Hexagonal Zr6IrSe2 from first principles

Zr6IrSe2 was derived from Zr6IrTe2 (P-62m) by replacing Te by Se.

How was it computed?
Structure relaxed by r2SCAN in the program VASP. Also run on that structure: LDA (GPAW). Relaxed separately: PBEsol (VASP) and the machine-learned potential SevenNet-l3i5.

Computing times, on virtual CPUs of a shared Intel Xeon server
Method | k-points | One run
r2SCAN (VASP) | 5×5×9 | not given
r2SCAN (GPAW) | 5×5×9 | 14 min on 8 CPUs
PBEsol (VASP) | 5×5×9 | not given
LDA (GPAW) | 5×5×9 | 5.7 min on 2 CPUs
r2SCAN+rVV10 (VASP) | 5×5×9 | not given
SevenNet-l3i5 | n/a | 1.1 s on 1 CPU
One run is the wall time to compute the 9-atom cell from scratch, at fixed geometry with those k-points, plus any analysis of its bands, orbitals and charges, which differs between methods.

The density of states is a broadened average over interpolated bands, and can be 20% or more from the value at the Fermi level itself. A review of the runs doubts the density of states, as the k-mesh, or the interpolation on it, may be too coarse.

Where are the atoms?
{"space_group": "P-62m (No. 189)", "abc_angstrom": [7.562, 7.562, 3.645], "angles": [90, 90, 120], "sites": [["Zr", "3f", 0, 0.4148, 0], ["Zr", "3g", 0, 0.7445, 0.5], ["Se", "2d", 0.3333, 0.6667, 0.5], ["Ir", "1a", 0, 0, 0]]}

What does the calculation predict?
Property | r2SCAN | PBEsol | SevenNet-l3i5 | LDA
Formation energy (eV/atom) | −0.923 | −0.881 | −0.808 | n/a
Volume per atom (Å³) | 20.06 | 19.44 | 20.30 | n/a
Bulk modulus (GPa) | n/a | n/a | 121 | n/a
Density of states at E_F (states/eV per atom) | 0.50 | 0.57 | n/a | 0.60

It has no band gap in r2SCAN, and the states at the Fermi level are mainly Zr d.

What is known of its stability?
At 0 K, SevenNet-l3i5 finds a vibration that is very soft or unstable.